Relaxed structures: Sb2Te3

A uniaxial stress strained Sb2Te3 along [001]. Positive strain is tensile. The atoms and the rest of the lattice relaxed, so that the only stress is the imposed one.

Sb2Te3 (Pnma), -2.4% uniaxial strain along [001], relaxed in PBE+D3(BJ) (VASP):
{"group": "Pnma", "cell": {"a": 12.661, "b": 4.247, "c": 11.729}, "sites": [["Sb", "4c", 0.0164, 0.25, 0.3318], ["Sb", "4c", 0.1477, 0.75, 0.0432], ["Te", "4c", 0.0595, 0.25, 0.8596], ["Te", "4c", 0.1328, 0.75, 0.4517], ["Te", "4c", 0.2188, 0.25, 0.204]]}

Sb2Te3 (Pnma), -1.2% uniaxial strain along [001], relaxed in PBE+D3(BJ) (VASP):
{"group": "Pnma", "cell": {"a": 12.571, "b": 4.232, "c": 11.873}, "sites": [["Sb", "4c", 0.0158, 0.25, 0.3315], ["Sb", "4c", 0.1478, 0.75, 0.0434], ["Te", "4c", 0.0606, 0.25, 0.8605], ["Te", "4c", 0.1324, 0.75, 0.451], ["Te", "4c", 0.2189, 0.25, 0.2034]]}

Sb2Te3 (Pnma), +1.2% uniaxial strain along [001], relaxed in PBE+D3(BJ) (VASP):
{"group": "Pnma", "cell": {"a": 12.412, "b": 4.204, "c": 12.162}, "sites": [["Sb", "4c", 0.0153, 0.25, 0.3308], ["Sb", "4c", 0.148, 0.75, 0.0435], ["Te", "4c", 0.0625, 0.25, 0.8623], ["Te", "4c", 0.1318, 0.75, 0.4497], ["Te", "4c", 0.219, 0.25, 0.2019]]}

Sb2Te3 (Pnma), +2.4% uniaxial strain along [001], relaxed in PBE+D3(BJ) (VASP):
{"group": "Pnma", "cell": {"a": 12.343, "b": 4.192, "c": 12.306}, "sites": [["Sb", "4c", 0.0157, 0.25, 0.3303], ["Sb", "4c", 0.148, 0.75, 0.0435], ["Te", "4c", 0.0634, 0.25, 0.8633], ["Te", "4c", 0.1315, 0.75, 0.4491], ["Te", "4c", 0.2191, 0.25, 0.201]]}

Sb2Te3 (Pnma), +2.4% uniaxial strain along [001], other dimensions held, relaxed in PBE+D3(BJ) (VASP):
{"group": "Pnma", "cell": {"a": 12.488, "b": 4.218, "c": 12.306}, "sites": [["Sb", "4c", 0.0185, 0.25, 0.3303], ["Sb", "4c", 0.1463, 0.75, 0.0429], ["Te", "4c", 0.0622, 0.25, 0.863], ["Te", "4c", 0.1314, 0.75, 0.4498], ["Te", "4c", 0.218, 0.25, 0.1997]]}
